Relaxed structures: RuIr6

One point defect at a time was put into RuIr6: Ir vacancy (next to 10 Ir and 2 Ru); Ir vacancy (next to 11 Ir and 1 Ru); Ir vacancy (next to 9 Ir and 3 Ru). The perfect cell has 28 atoms. Its lattice was held, and the atoms relaxed.

A neutral Ir vacancy (next to 10 Ir and 2 Ru) in RuIr6 (C2/m), 28-atom cell, relaxed in PBEsol (VASP):
27
Lattice="0.8543 3.8226 -5.9844 0.8543 -3.8226 -5.9844 -8.5474 0 -0.0006" pbc="T T T"
Ir -0.86 0 -11.099
Ir -3.403 0 -10.279
Ir -5.974 0 -9.402
Ir -4.249 -1.884 -8.539
Ir -0.026 0 -8.532
Ir -4.249 1.884 -8.539
Ir -6.847 -1.909 -7.687
Ir -6.847 1.909 -7.687
Ir -0.877 -1.883 -6.822
Ir -5.098 0 -6.833
Ir -0.877 1.883 -6.822
Ru -3.416 -1.9 -5.996
Ru 0.852 0 -6.006
Ru -3.416 1.9 -5.996
Ir -5.991 -1.917 -5.151
Ir -1.728 0 -5.151
Ir -5.991 1.917 -5.151
Ir 0.014 -1.903 -4.275
Ir -4.257 0 -4.306
Ir 0.014 1.903 -4.275
Ir -2.571 -1.932 -3.409
Ir -6.821 0 -3.425
Ir -2.571 1.932 -3.409
Ir -0.863 0 -2.554
Ir -3.427 0 -1.703
Ir -5.976 0 -0.835
Ru -0.021 0 -0.016

A neutral Ir vacancy (next to 11 Ir and 1 Ru) in RuIr6 (C2/m), 28-atom cell, relaxed in PBEsol (VASP):
27
Lattice="0.8543 3.8226 -5.9844 0.8543 -3.8226 -5.9844 -8.5474 0 -0.0006" pbc="T T T"
Ru -6.841 0 -11.942
Ir -0.848 0 -11.123
Ir -3.404 0 -10.253
Ir -6.004 0 -9.416
Ir -4.275 -1.909 -8.535
Ir -4.275 1.909 -8.535
Ir -6.871 -1.886 -7.684
Ir -2.549 0 -7.689
Ir -6.871 1.886 -7.684
Ir -0.846 -1.898 -6.845
Ir -5.129 0 -6.841
Ir -0.846 1.898 -6.845
Ru -3.425 -1.918 -5.995
Ru 0.844 0 -5.978
Ru -3.425 1.918 -5.995
Ir -1.708 0 -5.167
Ir -5.982 -1.907 -5.136
Ir -5.982 1.907 -5.136
Ir -0.002 -1.936 -4.261
Ir -4.249 0 -4.272
Ir -0.002 1.936 -4.261
Ir -6.848 0 -3.452
Ir -2.539 -1.934 -3.438
Ir -2.539 1.934 -3.438
Ir -0.855 0 -2.549
Ir -3.421 0 -1.696
Ir -5.994 0 -0.854

A neutral Ir vacancy (next to 9 Ir and 3 Ru) in RuIr6 (C2/m), 28-atom cell, relaxed in PBEsol (VASP):
27
Lattice="0.8543 3.8226 -5.9844 0.8543 -3.8226 -5.9844 -8.5474 0 -0.0006" pbc="T T T"
Ir -3.375 0 -10.271
Ir -5.989 0 -9.431
Ir -4.28 -1.917 -8.542
Ir -0.013 0 -8.547
Ir -4.28 1.917 -8.542
Ir -6.845 -1.904 -7.678
Ir -2.566 0 -7.718
Ir -6.845 1.904 -7.678
Ir -0.861 -1.931 -6.808
Ir -5.095 0 -6.805
Ir -0.861 1.931 -6.808
Ru -3.401 -1.933 -5.993
Ru 0.849 0 -5.998
Ru -3.401 1.933 -5.993
Ir -5.991 -1.911 -5.141
Ir -1.711 0 -5.145
Ir -5.991 1.911 -5.141
Ir -0.017 -1.937 -4.278
Ir -4.261 0 -4.269
Ir -0.017 1.937 -4.278
Ir -2.556 -1.931 -3.455
Ir -2.556 1.931 -3.455
Ir -6.853 0 -3.444
Ir -0.863 0 -2.529
Ir -3.408 0 -1.687
Ir -5.983 0 -0.82
Ru -0.016 0 -0.003
